Relaxed structures: Ru2Co3NiAl6

One point defect at a time was put into Ru2Co3NiAl6: Al vacancy (next to 6 Al, 4 Co and 4 Ru); Al vacancy (next to 6 Al, 4 Co, 2 Ni and 2 Ru); Ni-on-Ru antisite. The perfect cell has 24 atoms. Its lattice was held, and the atoms relaxed.

A neutral Al vacancy (next to 6 Al, 4 Co and 4 Ru) in Ru2Co3NiAl6 (Pmmm), 24-atom cell, relaxed in r2SCAN:
{"group": "Fmm2", "cell": {"a": 5.849, "b": 17.185, "c": 11.537}, "sites": [["Al", "4a", 0, 0, 0.1186], ["Al", "4a", 0, 0, 0.3788], ["Al", "4a", 0, 0, 0.6184], ["Al", "8c", 0, 0.1638, 0.1239], ["Al", "8c", 0, 0.1652, 0.6193], ["Al", "8c", 0, 0.1658, 0.3779], ["Al", "8c", 0, 0.1661, 0.8803], ["Co", "8b", 0.25, 0.25, 0.0012], ["Co", "16e", 0.2481, 0.0837, 0.9983], ["Ni", "8b", 0.25, 0.25, 0.2498], ["Ru", "16e", 0.2436, 0.0841, 0.7521]]}

A neutral Al vacancy (next to 6 Al, 4 Co and 4 Ru) in Ru2Co3NiAl6 (Pmmm), 24-atom cell, relaxed in PBEsol:
{"group": "Fmm2", "cell": {"a": 5.843, "b": 17.152, "c": 11.53}, "sites": [["Al", "4a", 0, 0, 0.1181], ["Al", "4a", 0, 0, 0.3796], ["Al", "4a", 0, 0, 0.6183], ["Al", "8c", 0, 0.1642, 0.1238], ["Al", "8c", 0, 0.1653, 0.6192], ["Al", "8c", 0, 0.1662, 0.3782], ["Al", "8c", 0, 0.1665, 0.8803], ["Co", "8b", 0.25, 0.25, 0.0014], ["Co", "16e", 0.247, 0.0835, 0.9979], ["Ni", "8b", 0.25, 0.25, 0.2496], ["Ru", "16e", 0.2437, 0.0837, 0.7525]]}

A neutral Al vacancy (next to 6 Al, 4 Co, 2 Ni and 2 Ru) in Ru2Co3NiAl6 (Pmmm), 24-atom cell, relaxed in r2SCAN:
23
Lattice="5.8488 0 0 2.9244 -5.7687 0 -2.9244 0 -8.5927" pbc="T T T"
Al 2.924 -4.39 -8.576
Ru 1.458 -2.876 -7.114
Ru 4.39 -2.876 -7.114
Co -1.462 -0.009 -7.146
Co 1.462 -0.009 -7.146
Al 2.924 -4.352 -5.708
Al 5.849 -4.37 -5.703
Al 0 -1.379 -5.704
Al 2.924 -1.414 -5.686
Co 4.393 -5.747 -4.279
Co 7.304 -5.747 -4.279
Ni 1.422 -2.89 -4.276
Ni 4.426 -2.89 -4.276
Al 2.924 -4.366 -2.881
Al 0 -1.363 -2.875
Al 2.924 -1.385 -2.851
Ru 1.397 -2.936 -1.527
Ru 4.452 -2.936 -1.527
Co 4.402 -5.75 -1.449
Co 7.296 -5.75 -1.449
Al 2.924 -1.453 -0.061
Al 2.924 -4.351 -0.008
Al 5.849 -1.383 -0.015

A neutral Al vacancy (next to 6 Al, 4 Co, 2 Ni and 2 Ru) in Ru2Co3NiAl6 (Pmmm), 24-atom cell, relaxed in PBEsol:
23
Lattice="5.8434 0 0 2.9217 -5.7651 0 -2.9217 0 -8.5759" pbc="T T T"
Al 2.922 -4.391 -8.557
Ru 1.457 -2.872 -7.102
Ru 4.387 -2.872 -7.102
Co -1.462 -0.011 -7.13
Co 1.462 -0.011 -7.13
Al 2.922 -4.351 -5.694
Al 5.843 -4.369 -5.688
Al 0 -1.374 -5.686
Al 2.922 -1.415 -5.668
Co 4.395 -5.738 -4.264
Co 7.292 -5.738 -4.264
Ni 1.413 -2.896 -4.264
Ni 4.43 -2.896 -4.264
Al 2.922 -4.362 -2.882
Al 0 -1.364 -2.872
Al 2.922 -1.388 -2.852
Co 4.406 -5.74 -1.458
Co 7.281 -5.74 -1.458
Ru 1.396 -2.938 -1.523
Ru 4.447 -2.938 -1.523
Al 2.922 -1.445 -0.061
Al 2.922 -4.356 -0.008
Al 5.843 -1.377 -0.021

A neutral Ni-on-Ru antisite in Ru2Co3NiAl6 (Pmmm), 24-atom cell, relaxed in r2SCAN:
{"group": "Fmm2", "cell": {"a": 5.849, "b": 11.537, "c": 17.185}, "sites": [["Al", "16e", 0.2491, 0.1285, 0.8324], ["Al", "16e", 0.2495, 0.1281, 0.5006], ["Al", "16e", 0.2496, 0.1285, 0.1671], ["Co", "8c", 0, 0.2486, 0.916], ["Co", "8c", 0, 0.2491, 0.7504], ["Co", "8c", 0, 0.2496, 0.0837], ["Ni", "4a", 0, 0, 0.2501], ["Ni", "4a", 0, 0, 0.7518], ["Ni", "4a", 0, 0, 0.9142], ["Ru", "4a", 0, 0, 0.0845], ["Ru", "4a", 0, 0, 0.413], ["Ru", "4a", 0, 0, 0.5858]]}

A neutral Ni-on-Ru antisite in Ru2Co3NiAl6 (Pmmm), 24-atom cell, relaxed in PBEsol:
{"group": "Fmm2", "cell": {"a": 5.843, "b": 11.53, "c": 17.152}, "sites": [["Al", "16e", 0.2488, 0.1286, 0.8325], ["Al", "16e", 0.2496, 0.1288, 0.1671], ["Al", "16e", 0.2499, 0.1284, 0.5005], ["Co", "8c", 0, 0.2489, 0.916], ["Co", "8c", 0, 0.249, 0.7504], ["Co", "8c", 0, 0.2496, 0.0837], ["Ni", "4a", 0, 0, 0.2502], ["Ni", "4a", 0, 0, 0.7516], ["Ni", "4a", 0, 0, 0.9143], ["Ru", "4a", 0, 0, 0.0846], ["Ru", "4a", 0, 0, 0.4131], ["Ru", "4a", 0, 0, 0.5857]]}
